Cd4HfSn3O12 (P-1)

This crystal was modelled from CdSnO3 (Pnma) by replacing 25% of the Sn by Hf in an ordered pattern.

Structure relaxed by r2SCAN in the program VASP. Also run on that structure: the hybrid HSE06 (VASP). Relaxed separately: PBEsol (VASP).

Computing times, on virtual CPUs of a shared AMD EPYC server
Method | k-points | One run
r2SCAN (VASP) | 4×3×4 | not given
r2SCAN (GPAW) | 4×3×4 | 44 min on 8 CPUs
PBEsol (VASP) | 4×3×4 | not given
HSE06 (VASP) | 2×2×2 | not given
One run is the wall time to compute the 20-atom cell from scratch, at fixed geometry with those k-points, plus any analysis of its bands, orbitals and charges, which differs between methods.

Property | Method and value
Band gap (eV) | r2SCAN gives 2.10, HSE06 gives 3.07, PBEsol gives 1.40
Formation energy (eV/atom) | r2SCAN gives −1.959, PBEsol gives −1.787
Volume per atom (Å³) | r2SCAN gives 12.25, PBEsol gives 12.21
Harmonic-mean electron mass (m_e) | r2SCAN gives 0.233, PBEsol gives 0.201

In r2SCAN the gap is direct; the valence edge is mainly O p; the conduction edge is mainly O s, Cd s and Sn s.

At 0 K, the machine-learned potential SevenNet-0 finds no imaginary vibration in a supercell of 80 atoms.

The crystal is triclinic (P-1). Its primitive cell in fractional coordinates:
a, b, c = 5.627, 7.929, 5.492 Å; α, β, γ = 89.98°, 90.15°, 90.18°
O 0.4492 0.2508 0.6131
O 0.5508 0.7492 0.3869
O 0.0447 0.7487 0.1077
O 0.9553 0.2513 0.8923
O 0.2001 0.5626 0.6959
O 0.7999 0.4374 0.3041
O 0.3009 0.4387 0.1959
O 0.6991 0.5613 0.8041
O 0.6955 0.944 0.8057
O 0.3045 0.056 0.1943
O 0.8029 0.056 0.3073
O 0.1971 0.944 0.6927
Cd 0.0452 0.2502 0.4898
Cd 0.9548 0.7498 0.5102
Cd 0.4538 0.75 0.9872
Cd 0.5462 0.25 0.0128
Hf 0 0 0
Sn 0.5 0 0.5
Sn 0.5 0.5 0.5
Sn 0 0.5 0